Crystal record: ScGa2AlN4 (Amm2)

The starting structure is that of GaAlN2 (P-4m2), with 1/2 of the Al replaced by Sc in one ordered arrangement.

How was it computed?
Structure relaxed by r2SCAN in the program VASP. Also run on that structure: G0W0@r2SCAN (VASP).

Computing times, on virtual CPUs of a shared Intel Xeon server
Method | k-points | One run
r2SCAN (VASP) | 8×5×5 | not given
rSCAN (GPAW) | 8×5×5 | 4.5 min on 2 CPUs
mBEEF (VASP) | 8×5×5 | not given
HSE06 (VASP) | 5×3×3 | not given
DD-RSH-CAM (VASP) | 5×3×3 | not given
G0W0@r2SCAN (VASP) | 4×3×3 | not given
evGW0@r2SCAN (VASP) | 4×3×3 | not given
One run is the wall time to compute the 8-atom cell from scratch, at fixed geometry with those k-points, plus any analysis of its bands, orbitals and charges, which differs between methods. One run of DD-RSH-CAM (VASP) leaves out the run for its permittivity.

The G0W0@r2SCAN k-mesh misses a band edge, which was reached by a step of 0.09 eV along the r2SCAN bands. A mobility here is the drift mobility that phonons alone allow, with no impurities, defects or alloy disorder; a Hall mobility can be 0.6 to 2 times that. It is from the Boltzmann equation at the r2SCAN geometry, with bands fitted to a separate HSE06 run and spin–orbit coupling added. The phonons and couplings are PBEsol's, as the program for them takes no meta-GGA. The phonons are adjusted to match the speeds of sound and zone-centre vibrations of r2SCAN (VASP), and PBEsol's permittivity is lowered by a rule tuned to measured ones. In tests with r2SCAN the mobility was 0.7 to 1.2 times the highest measured one for the purest crystals (Si, Ge, GaAs and InP). Across 33 crystals this ratio was typically 1.3, as it was with PBEsol, and between 0.8 and 5 in four cases out of five. A change of under about 10% can be numerical. For holes, two kinds of valley lie so close in energy that HSE06's usual error could change the mobility greatly.

Where are the atoms?
Orthorhombic, Amm2 (No. 38), with a = 3.229 Å, b = 6.525 Å, c = 9.072 Å
N 4e (1/2, 0.234, 0.374), 2a (0, 0, 0.133), 2a (0, 0, 0.620)
Al 2b (1/2, 0, 0.499)
Sc 2b (1/2, 0, 0.998)
Ga 4d (0, 0.248, 0.250)

What does the calculation predict?
Property | r2SCAN | G0W0@r2SCAN
Band gap (eV) | 2.79 | 3.72
Formation energy (eV/atom) | −1.138 | n/a
Volume per atom (Å³) | 11.95 | n/a
Electron mobility at 300 K (mean over directions), in cm²/(V s) | 1061 | n/a

In r2SCAN the gap is indirect; the valence edge is mainly N p; the conduction edge is mainly N s and Ga s. The self-consistent evGW0@r2SCAN in the program VASP gives a band gap of 3.85 eV.

What is known of its stability?
At 0 K, r2SCAN finds no imaginary vibration at the zone centre.